Orthorhombic SrEu2As4 from first principles

The starting structure is that of Sr3As4 (Fdd2), with the Sr on one of its sites replaced by Eu.

VASP relaxed the atoms and the lattice in PBE+U, with PBE PAW potentials (As, Sr_sv, Eu), a 520 eV cutoff, Gaussian smearing of 0.1 eV, U = 6 eV on Eu f and 5×5×5 k-points along the computed cell's own vectors. The spins are collinear and spin–orbit coupling is left out, so no moment has an orbital part. An atom's moment is the part within a sphere round it, so the atoms' moments needn't add up to the cell's. In a test, a search of spin orders like the one below ended with antiparallel spins for three in four known antiferromagnets, and with parallel ones for seven in eight ferromagnets.

Computing times, on virtual CPUs of a shared Intel Xeon server
Method | k-points | Work | Runs | Total CPU time
PBE+U (VASP) | 5×5×5 | 1 cell of 14 atoms, relaxed | 6 | 26 h
A total includes any relaxation, mostly from another method's geometry, and further runs for band edges, spin states, other properties or references, whose cells and meshes can differ.

The PBE+U formation energy is against the pure elements, each relaxed by the same method, and has no fitted corrections. In a test on known compounds, such values lay typically 0.05 eV per atom from measured enthalpies, and over 0.18 in one case of ten. It doesn't show whether the crystal is stable against other compounds.

The crystal is orthorhombic, Fdd2 (No. 43), with a = 14.803 Å, b = 17.919 Å, c = 6.010 Å. These and the sites are of the conventional cell, and the computed one has 14 atoms.

Element | Site | Position | Spin moment in PBE+U (μB)
As | 16b | 0.0879, 0.0033, 0.2458 | −0.02
As | 16b | 0.3323, 0.0792, 0.0180 | −0.03
Sr | 8a | 0, 0, 0.7468 | 0.00
Eu | 16b | 0.2470, 0.0841, 0.5283 | 6.73

Net spin moment of the 14-atom cell: PBE+U gives 28.00 μB
Formation energy: PBE+U gives −0.969 eV/atom
Volume: PBE+U gives 28.47 Å³ per atom

In PBE+U the state given has parallel spins, and a gap at the computed k-points. Its spins started with sizes of 7 μB on Eu. The crystal was first relaxed from a start with parallel spins, and two other patterns of signs were then tried at that geometry. The first state is the one given. The nearest other had antiparallel spins that cancel, and lay within 1 meV per atom of Eu of it, above or below. So small a difference leaves the true order open. The relaxation kept the symmetry of the atoms and their starting spins. Any distortions of under 0.02 Å were then averaged out.